Relaxed structures: InSe

In InSe, every Se atom was replaced by S or Te. Each began in the structure of InSe, and the atoms and the lattice relaxed within its symmetry.

InSe (P63/mmc), relaxed in r2SCAN+D3(BJ) (VASP):
{"group": "P6_3/mmc", "cell": {"a": 4.021, "c": 16.954}, "sites": [["In", "4f", "1/3", "2/3", 0.1678], ["Se", "4f", "1/3", "2/3", 0.5932]]}

InSe (P63/mmc), relaxed in LDA (CP2K):
{"group": "P6_3/mmc", "cell": {"a": 3.978, "c": 16.607}, "sites": [["In", "4f", "1/3", "2/3", 0.1672], ["Se", "4f", "1/3", "2/3", 0.5903]]}

InS (P63/mmc), relaxed in r2SCAN+D3(BJ) (VASP):
{"group": "P6_3/mmc", "cell": {"a": 3.87, "c": 16.319}, "sites": [["In", "4f", "1/3", "2/3", 0.1645], ["S", "4f", "1/3", "2/3", 0.5931]]}

InS (P63/mmc), relaxed in LDA (CP2K):
{"group": "P6_3/mmc", "cell": {"a": 3.821, "c": 15.931}, "sites": [["In", "4f", "1/3", "2/3", 0.1636], ["S", "4f", "1/3", "2/3", 0.5893]]}

InTe (P63/mmc), relaxed in r2SCAN+D3(BJ) (VASP):
{"group": "P6_3/mmc", "cell": {"a": 4.313, "c": 17.935}, "sites": [["In", "4f", "1/3", "2/3", 0.1725], ["Te", "4f", "1/3", "2/3", 0.5955]]}

InTe (P63/mmc), relaxed in rev-vdW-DF2 (VASP):
{"group": "P6_3/mmc", "cell": {"a": 4.341, "c": 17.815}, "sites": [["In", "4f", "1/3", "2/3", 0.1713], ["Te", "4f", "1/3", "2/3", 0.5924]]}

InTe (P63/mmc), relaxed in LDA (CP2K):
{"group": "P6_3/mmc", "cell": {"a": 4.265, "c": 17.518}, "sites": [["In", "4f", "1/3", "2/3", 0.1716], ["Te", "4f", "1/3", "2/3", 0.5925]]}

InTe (P63/mmc), held on the lattice of InSe, relaxed in r2SCAN+D3(BJ) (VASP):
{"group": "P6_3/mmc", "cell": {"a": 4.021, "c": 16.958}, "sites": [["In", "4f", "1/3", "2/3", 0.1711], ["Te", "4f", "1/3", "2/3", 0.5836]]}

InTe (P63/mmc), held on the lattice of InSe, relaxed in rev-vdW-DF2 (VASP):
{"group": "P6_3/mmc", "cell": {"a": 4.052, "c": 16.92}, "sites": [["In", "4f", "1/3", "2/3", 0.1704], ["Te", "4f", "1/3", "2/3", 0.5814]]}

InTe (P63/mmc), held on the lattice of InSe, relaxed in LDA (CP2K):
{"group": "P6_3/mmc", "cell": {"a": 3.978, "c": 16.605}, "sites": [["In", "4f", "1/3", "2/3", 0.1705], ["Te", "4f", "1/3", "2/3", 0.581]]}
